Orthorhombic La2Pt2SiGe from first principles

La2Pt2SiGe was derived from LaPtGe (I41md) by making a 2 + 2 superlattice of Ge and Si (001) planes (on the ordered crystal's own axes).

Method
r2SCAN: meta-GGA DFT (VASP), gave the structure
PBE: plane-wave DFT (VASP), relaxed for itself
PET-OMat-S: machine-learned potential, relaxed for itself

Computing times, on virtual CPUs of a shared server
Method | k-points | One run
r2SCAN (VASP) | 8×8×2 | 2.8 min on 16 CPUs
PBE (VASP) | 8×8×2 | 4.2 min on 4 CPUs
r2SCAN+rVV10 (VASP) | 8×8×2 | 22 min on 4 CPUs
PET-OMat-S | n/a | under 1 s on 1 CPU
One run is the wall time to compute the 12-atom cell from scratch, at fixed geometry with those k-points, plus any analysis of its bands, orbitals and charges, which differs between methods.

The density of states is a broadened average over interpolated bands, and can be 20% or more from the value at the Fermi level itself. The k-mesh alone can make changes of about 3% in the density of states, so its trend here is hardly resolved.

Properties
Method | Formation energy (eV/atom) | Volume per atom (Å³) | Bulk modulus (GPa) | Density of states within 0.4 eV of E_F (states/eV per atom)
r2SCAN | −1.246 | 22.61 | n/a | 0.60
PBE | −1.130 | 22.82 | n/a | 0.67
PET-OMat-S | −1.127 | 22.90 | 99 | n/a

It has no band gap in r2SCAN. r2SCAN in the program GPAW has no result, as it didn't converge within the allowed steps.

Stability
At 0 K, PET-OMat-S finds no imaginary vibration in a supercell of 48 atoms.

Structure
The crystal is orthorhombic (Pmm2). Its primitive cell in POSCAR format:
La2Pt2SiGe
1.0
4.2792 0 0
0 4.2713 0
0 0 14.8439
Si Ge La Pt
2 2 4 4
Direct
0 0.5 0.3349
0.5 0.5 0.5798
0.5 0 0.8278
0 0 0.0827
0.5 0 0.2517
0 0.5 0.7488
0.5 0.5 0.9996
0 0 0.5003
0 0.5 0.1728
0.5 0 0.6569
0.5 0.5 0.4143
0 0 0.9145